Relaxed structures: TiNb2Si2

In TiNb2Si2, a fraction x of the Ti atoms was replaced by Ta. Every composition used one cell of 10 atoms with 2 of these sites, and the atoms and the lattice relaxed.

TiNb2Si2 (P4/mbm), relaxed in MS2 (VASP):
{"group": "P4/mbm", "cell": {"a": 6.645, "c": 3.489}, "sites": [["Nb", "4h", 0.1724, 0.6724, 0.5], ["Si", "4g", 0.1273, 0.3727, 0], ["Ti", "2a", 0, 0, 0]]}

TiNb2Si2 (P4/mbm), relaxed in MS1 (VASP):
{"group": "P4/mbm", "cell": {"a": 6.661, "c": 3.492}, "sites": [["Nb", "4h", 0.1724, 0.6724, 0.5], ["Si", "4g", 0.1274, 0.3726, 0], ["Ti", "2a", 0, 0, 0]]}

TaTiNb4Si4 (P4/m), relaxed in PBEsol (our DFT code):
{"group": "P4/m", "cell": {"a": 6.661, "c": 3.471}, "sites": [["Nb", "4k", 0.1708, 0.673, 0.5], ["Si", "4j", 0.1306, 0.3749, 0], ["Ta", "1a", 0, 0, 0], ["Ti", "1c", 0.5, 0.5, 0]]}

TaTiNb4Si4 (P4/m), relaxed in MS2 (VASP):
{"group": "P4/m", "cell": {"a": 6.661, "c": 3.495}, "sites": [["Nb", "4k", 0.1715, 0.6736, 0.5], ["Si", "4j", 0.1298, 0.3748, 0], ["Ta", "1a", 0, 0, 0], ["Ti", "1c", 0.5, 0.5, 0]]}

TaTiNb4Si4 (P4/m), relaxed in MS1 (VASP):
{"group": "P4/m", "cell": {"a": 6.674, "c": 3.498}, "sites": [["Nb", "4k", 0.1714, 0.6738, 0.5], ["Si", "4j", 0.1298, 0.3745, 0], ["Ta", "1a", 0, 0, 0], ["Ti", "1c", 0.5, 0.5, 0]]}

TaTiNb4Si4 (P4/m), relaxed in HSE06 (our DFT code):
{"group": "P4/m", "cell": {"a": 6.66, "c": 3.493}, "sites": [["Nb", "4k", 0.1719, 0.6733, 0.5], ["Si", "4j", 0.1303, 0.3749, 0], ["Ta", "1a", 0, 0, 0], ["Ti", "1c", 0.5, 0.5, 0]]}

TaNb2Si2 (P4/mbm), relaxed in MS2 (VASP):
{"group": "P4/mbm", "cell": {"a": 6.683, "c": 3.494}, "sites": [["Nb", "4h", 0.1719, 0.6719, 0.5], ["Si", "4g", 0.1277, 0.3723, 0], ["Ta", "2a", 0, 0, 0]]}

TaNb2Si2 (P4/mbm), relaxed in MS1 (VASP):
{"group": "P4/mbm", "cell": {"a": 6.691, "c": 3.498}, "sites": [["Nb", "4h", 0.1719, 0.6719, 0.5], ["Si", "4g", 0.1279, 0.3721, 0], ["Ta", "2a", 0, 0, 0]]}
